Relaxed structures: Cd2InGa3O8

In Cd2InGa3O8, one O atom in 16 (next to 1 Cd and 3 Ga) was replaced by N or Cl. All runs used one cell of 28 atoms, in which the atoms and the lattice relaxed.

Cd2InGa3O8 (R-3m), relaxed in PBEsol (VASP):
{"group": "R-3m", "cell": {"a": 6.133, "c": 15.552}, "sites": [["Cd", "6c", 0, 0, 0.127], ["Ga", "9e", 0, 0.5, 0], ["In", "3b", 0, 0, 0.5], ["O", "6c", 0, 0, 0.2668], ["O", "18h", 0.0378, 0.5189, 0.2626]]}

N substituting for O (next to 1 Cd and 3 Ga) in Cd2InGa3O8 (R-3m), 1 in 16, spin-polarized, relaxed in PBEsol (VASP):
28
Lattice="-6.125 0 0 -3.0625 5.3044 0 3.0625 1.7681 -10.4274" pbc="T T T"
N 0 3.536 -9.355
O -3.063 3.736 -9.319
O -4.421 6.089 -9.319
O -1.704 6.089 -9.319
Cd -3.063 1.768 -8.42
In -3.063 5.304 -7.811
Cd 0 3.536 -7.23
O 0 1.569 -6.308
O -4.422 4.52 -6.308
O -1.703 4.52 -6.308
O -3.063 1.768 -6.246
Ga -1.531 0.884 -5.212
Ga 1.531 0.884 -5.212
Ga -3.063 3.537 -5.212
O -3.063 5.304 -4.175
O -4.422 2.553 -4.105
O -1.703 2.553 -4.105
O -6.125 5.503 -4.105
Cd -6.125 3.536 -3.22
In -3.063 1.768 -2.617
Cd -3.063 5.304 -2.013
O -4.426 0.981 -1.129
O -1.699 0.981 -1.129
O -3.063 3.342 -1.129
O -6.125 3.536 -1.029
Ga -3.063 0.004 -0.003
Ga -4.59 2.65 -0.003
Ga -1.535 2.65 -0.003

Cl substituting for O (next to 1 Cd and 3 Ga) in Cd2InGa3O8 (R-3m), 1 in 16, relaxed in PBEsol (VASP):
28
Lattice="-6.2532 0 0 -3.1266 5.4155 0 3.1266 1.8052 -10.4609" pbc="T T T"
O -3.127 3.835 -9.458
O -4.495 6.206 -9.458
O -1.758 6.206 -9.458
Cl 0 3.61 -8.956
Cd -3.127 1.805 -8.534
In -3.127 5.415 -7.918
Cd 0 3.61 -6.382
O 0 1.518 -6.342
O -3.127 1.805 -6.316
O -4.441 4.656 -6.342
O -1.812 4.656 -6.342
Ga -3.127 3.623 -5.245
Ga -4.679 6.312 -5.245
Ga -1.575 6.312 -5.245
O -4.505 2.601 -4.169
O -1.748 2.601 -4.169
O -3.127 5.415 -4.156
O -6.253 5.629 -4.169
Cd -6.253 3.61 -3.343
In -3.127 1.805 -2.661
Cd -3.127 5.415 -1.968
O -6.253 3.61 -1.172
O -4.479 1.024 -1.097
O -1.774 1.024 -1.097
O -3.127 3.367 -1.097
Ga -7.728 2.759 -0.141
Ga -4.778 2.759 -0.141
Ga -6.253 5.313 -0.141
